Magnetic moments of Cs2NiAs2 (Cmcm)

The starting structure is Materials Project mp-1206689.

Method
VASP relaxed the atoms and the lattice in PBE, with PBE PAW potentials (Ni_pv, As, Cs_sv), a 520 eV cutoff, Gaussian smearing of 0.1 eV and 4×4×5 k-points along the computed cell's own vectors. The spins are collinear and spin–orbit coupling is left out, so no moment has an orbital part. An atom's moment is the part within a sphere round it, so the atoms' moments needn't add up to the cell's.

Computing times, on virtual CPUs of a shared server
Method | k-points | Work | Runs | Total CPU time
PBE (VASP) | 4×4×5 | 1 cell of 10 atoms, relaxed | 7 | 6 h
A total includes any relaxation, mostly from another method's geometry, and further runs for band edges, spin states, other properties or references, whose cells and meshes can differ.

The PBE formation energy is against the pure elements, each relaxed by the same method, and has no fitted corrections. In a test on known compounds, such values lay typically 0.05 eV per atom from measured enthalpies, and over 0.18 in one case of ten. It doesn't show whether the crystal is stable against other compounds.

Results
Net spin moment of the 10-atom cell: PBE gives 0.00 μB
Formation energy: PBE gives −0.422 eV/atom
Volume: PBE gives 33.16 Å³ per atom

In PBE the state given has no atom with a moment of 0.1 μB or more, and a gap at the computed k-points. Its spins started with sizes of 1.5 μB on Ni. The crystal was first relaxed from a start with parallel spins, and two other patterns of signs were then tried at that geometry. Both ended with much the same moments as the first. An order that wasn't tried may lie lower. The relaxation kept the symmetry of the atoms and their starting spins. Any distortions of under 0.02 Å were then averaged out.

Structure
The crystal is orthorhombic, Cmcm (No. 63), with a = 7.250 Å, b = 14.809 Å, c = 6.177 Å. These and the sites are of the conventional cell, and the computed one has 10 atoms.

Element | Site | Position | Spin moment in PBE (μB)
Ni | 4a | 0, 0, 0 | 0.00
As | 8g | 0.1684, 0.0896, 1/4 | 0.00
Cs | 4c | 0, 0.2080, 3/4 | 0.00
Cs | 4c | 0, 0.4075, 1/4 | 0.00